Monoclinic Ba2SrSTeSe from first principles

Ba2SrSTeSe was modelled from Ba3SSe2 (P-3m1) by making a 1 + 1 superlattice of Se and Te (11-20) planes ({110} on the underlying cubic axes), then replacing 33.3% of the Ba by Sr in an ordered pattern.

Method
The geometry is from r2SCAN (VASP, 520 eV cutoff) under symmetry constraints. Single-point runs followed with the hybrid HSE06 (VASP).

Computing times, on virtual CPUs of a shared Intel Xeon server
Method | k-points | One run
r2SCAN (VASP) | 5×3×2 | not given
GLLB-SC (GPAW) | 5×3×2 | 3.4 min on 2 CPUs
HSE06 (VASP) | 3×2×1 | not given
One run is the wall time to compute the 12-atom cell from scratch, at fixed geometry with those k-points, plus any analysis of its bands, orbitals and charges, which differs between methods.

Spin-orbit coupling is left out of the properties listed below, though the crystal holds Te. The formation energy's elemental references include the S8 molecule.

Structure
The crystal is monoclinic (Pm). Its primitive cell in extended XYZ format, in Å:
12
Lattice="0 0 -4.6471 0.0311 -8.1019 0 -11.4437 0.0442 0" pbc="T T T"
S -5.809 -0.039 0
S -5.741 -3.976 -2.324
Te -9.43 -2.668 0
Te -1.893 -5.334 0
Se -9.435 -6.732 -2.324
Se -1.928 -1.367 -2.324
Ba -11.393 -8.057 0
Ba -3.949 -2.623 0
Ba -3.964 -6.8 -2.324
Ba -7.497 -5.441 0
Sr -11.393 -3.982 -2.324
Sr -7.486 -1.283 -2.324

Properties
Property | Method and value
Band gap (eV) | r2SCAN gives 2.21, HSE06 gives 2.64
Formation energy (eV/atom) | r2SCAN gives −2.263
Volume per atom (Å³) | r2SCAN gives 35.90
Bulk modulus (GPa) | r2SCAN gives 39

In r2SCAN the gap is direct in this ordered cell; the valence edge is mainly Te p and Se p; the conduction edge is mainly Ba d and Sr d. GLLB-SC in the program GPAW disagrees on the band gap, giving 3.75 eV. The hybrid DD-r2SCANH in the program VASP has no result, as it needs a permittivity, and no sound one was reached.

Stability
At 0 K, PBEsol in the program GPAW finds no imaginary vibration at the zone centre. Its r2SCAN energy of mixing from Ba3STeSe and Sr3STeSe in the P2/m structure is +8 meV/atom.